Relaxed structures: Sc2ZrAl6

In Sc2ZrAl6, every Sc atom was replaced by Ti, Y or Hf. Each began in the structure of Sc2ZrAl6, and the atoms and the lattice relaxed within its symmetry.

Sc2ZrAl6 (P6/mmm), relaxed in MS0 (VASP):
{"group": "P6/mmm", "cell": {"a": 7.696, "c": 3.207}, "sites": [["Al", "6k", 0, 0.3335, 0.5], ["Sc", "2c", "1/3", "2/3", 0], ["Zr", "1a", 0, 0, 0]]}

Sc2ZrAl6 (P6/mmm), relaxed in revTPSS (VASP):
{"group": "P6/mmm", "cell": {"a": 7.677, "c": 3.161}, "sites": [["Al", "6k", 0, 0.3337, 0.5], ["Sc", "2c", "1/3", "2/3", 0], ["Zr", "1a", 0, 0, 0]]}

Ti2ZrAl6 (P6/mmm), unstable to distortion according to a learned potential, relaxed in PBEsol (our DFT code):
{"group": "P6/mmm", "cell": {"a": 7.566, "c": 2.991}, "sites": [["Al", "6k", 0, 0.3369, 0.5], ["Ti", "2c", "1/3", "2/3", 0], ["Zr", "1a", 0, 0, 0]]}

Ti2ZrAl6 (P6/mmm), unstable to distortion according to a learned potential, relaxed in MS0 (VASP):
{"group": "P6/mmm", "cell": {"a": 7.597, "c": 3.018}, "sites": [["Al", "6k", 0, 0.3372, 0.5], ["Ti", "2c", "1/3", "2/3", 0], ["Zr", "1a", 0, 0, 0]]}

Ti2ZrAl6 (P6/mmm), unstable to distortion according to a learned potential, relaxed in revTPSS (VASP):
{"group": "P6/mmm", "cell": {"a": 7.571, "c": 2.997}, "sites": [["Al", "6k", 0, 0.3369, 0.5], ["Ti", "2c", "1/3", "2/3", 0], ["Zr", "1a", 0, 0, 0]]}

Y2ZrAl6 (P6/mmm), relaxed in PBEsol (our DFT code):
{"group": "P6/mmm", "cell": {"a": 7.767, "c": 3.341}, "sites": [["Al", "6k", 0, 0.33, 0.5], ["Y", "2c", "1/3", "2/3", 0], ["Zr", "1a", 0, 0, 0]]}

Y2ZrAl6 (P6/mmm), relaxed in MS0 (VASP):
{"group": "P6/mmm", "cell": {"a": 7.784, "c": 3.407}, "sites": [["Al", "6k", 0, 0.3299, 0.5], ["Y", "2c", "1/3", "2/3", 0], ["Zr", "1a", 0, 0, 0]]}

Y2ZrAl6 (P6/mmm), relaxed in revTPSS (VASP):
{"group": "P6/mmm", "cell": {"a": 7.779, "c": 3.354}, "sites": [["Al", "6k", 0, 0.33, 0.5], ["Y", "2c", "1/3", "2/3", 0], ["Zr", "1a", 0, 0, 0]]}

Hf2ZrAl6 (P6/mmm), unstable to distortion according to a learned potential, relaxed in PBEsol (our DFT code):
{"group": "P6/mmm", "cell": {"a": 7.637, "c": 3.101}, "sites": [["Al", "6k", 0, 0.3341, 0.5], ["Hf", "2c", "1/3", "2/3", 0], ["Zr", "1a", 0, 0, 0]]}

Hf2ZrAl6 (P6/mmm), unstable to distortion according to a learned potential, relaxed in MS0 (VASP):
{"group": "P6/mmm", "cell": {"a": 7.652, "c": 3.122}, "sites": [["Al", "6k", 0, 0.3345, 0.5], ["Hf", "2c", "1/3", "2/3", 0], ["Zr", "1a", 0, 0, 0]]}

Hf2ZrAl6 (P6/mmm), unstable to distortion according to a learned potential, relaxed in revTPSS (VASP):
{"group": "P6/mmm", "cell": {"a": 7.644, "c": 3.102}, "sites": [["Al", "6k", 0, 0.3342, 0.5], ["Hf", "2c", "1/3", "2/3", 0], ["Zr", "1a", 0, 0, 0]]}

Y2ZrAl6 (P6/mmm), held on the lattice of Sc2ZrAl6, relaxed in r2SCAN (our DFT code):
{"group": "P6/mmm", "cell": {"a": 7.687, "c": 3.184}, "sites": [["Al", "6k", 0, 0.3301, 0.5], ["Y", "2c", "1/3", "2/3", 0], ["Zr", "1a", 0, 0, 0]]}

Y2ZrAl6 (P6/mmm), held on the lattice of Sc2ZrAl6, relaxed in PBEsol (our DFT code):
{"group": "P6/mmm", "cell": {"a": 7.666, "c": 3.153}, "sites": [["Al", "6k", 0, 0.33, 0.5], ["Y", "2c", "1/3", "2/3", 0], ["Zr", "1a", 0, 0, 0]]}

Y2ZrAl6 (P6/mmm), held on the lattice of Sc2ZrAl6, relaxed in MS0 (VASP):
{"group": "P6/mmm", "cell": {"a": 7.696, "c": 3.207}, "sites": [["Al", "6k", 0, 0.3299, 0.5], ["Y", "2c", "1/3", "2/3", 0], ["Zr", "1a", 0, 0, 0]]}

Y2ZrAl6 (P6/mmm), held on the lattice of Sc2ZrAl6, relaxed in revTPSS (VASP):
{"group": "P6/mmm", "cell": {"a": 7.677, "c": 3.161}, "sites": [["Al", "6k", 0, 0.33, 0.5], ["Y", "2c", "1/3", "2/3", 0], ["Zr", "1a", 0, 0, 0]]}
